Relaxed structures: Ge2N2O

Biaxial strain was applied to Ge2N2O in the (001) plane. Positive strain is tensile. The atoms and the rest of the lattice relaxed, so that the only stress is the imposed one.

Ge2N2O (Cmc21), -0.8% biaxial strain in the (001) plane, relaxed in r2SCAN:
{"group": "Cmc2_1", "cell": {"a": 9.255, "b": 5.728, "c": 5.131}, "sites": [["Ge", "8b", 0.1747, 0.1555, 0.4967], ["N", "8b", 0.2055, 0.1294, 0.8462], ["O", "4a", 0, 0.2486, 0.4132]]}

Ge2N2O (Cmc21), -0.8% biaxial strain in the (001) plane, relaxed in PBEsol:
{"group": "Cmc2_1", "cell": {"a": 9.269, "b": 5.739, "c": 5.136}, "sites": [["Ge", "8b", 0.1742, 0.156, 0.5029], ["N", "8b", 0.2043, 0.1299, 0.1524], ["O", "4a", 0, 0.2524, 0.5904]]}

Ge2N2O (Cmc21), +0.8% biaxial strain in the (001) plane, relaxed in r2SCAN:
{"group": "Cmc2_1", "cell": {"a": 9.405, "b": 5.821, "c": 5.115}, "sites": [["Ge", "8b", 0.1754, 0.1531, 0.4961], ["N", "8b", 0.2111, 0.1273, 0.8451], ["O", "4a", 0, 0.2323, 0.4166]]}

Ge2N2O (Cmc21), +0.8% biaxial strain in the (001) plane, relaxed in PBEsol:
{"group": "Cmc2_1", "cell": {"a": 9.418, "b": 5.831, "c": 5.12}, "sites": [["Ge", "8b", 0.175, 0.1536, 0.5034], ["N", "8b", 0.2099, 0.1277, 0.1534], ["O", "4a", 0, 0.2364, 0.5874]]}

Ge2N2O (Cmc21), +1.6% biaxial strain in the (001) plane, relaxed in r2SCAN:
{"group": "Cmc2_1", "cell": {"a": 9.479, "b": 5.867, "c": 5.106}, "sites": [["Ge", "8b", 0.1757, 0.152, 0.5043], ["N", "8b", 0.2136, 0.1262, 0.1554], ["O", "4a", 0, 0.2246, 0.5816]]}

Ge2N2O (Cmc21), +1.6% biaxial strain in the (001) plane, relaxed in PBEsol:
{"group": "Cmc2_1", "cell": {"a": 9.493, "b": 5.878, "c": 5.108}, "sites": [["Ge", "8b", 0.1752, 0.1526, 0.4963], ["N", "8b", 0.2124, 0.1266, 0.8462], ["O", "4a", 0, 0.2291, 0.4139]]}

Ge2N2O (Cmc21), +1.6% biaxial strain in the (001) plane, other dimensions held, relaxed in r2SCAN:
{"group": "Cmc2_1", "cell": {"a": 9.479, "b": 5.867, "c": 5.124}, "sites": [["Ge", "8b", 0.176, 0.1517, 0.5042], ["N", "8b", 0.2142, 0.1261, 0.1562], ["O", "4a", 0, 0.2237, 0.5801]]}

Ge2N2O (Cmc21), +1.6% biaxial strain in the (001) plane, other dimensions held, relaxed in PBEsol:
{"group": "Cmc2_1", "cell": {"a": 9.493, "b": 5.878, "c": 5.128}, "sites": [["Ge", "8b", 0.1756, 0.1522, 0.4964], ["N", "8b", 0.2131, 0.1264, 0.8452], ["O", "4a", 0, 0.2279, 0.4158]]}
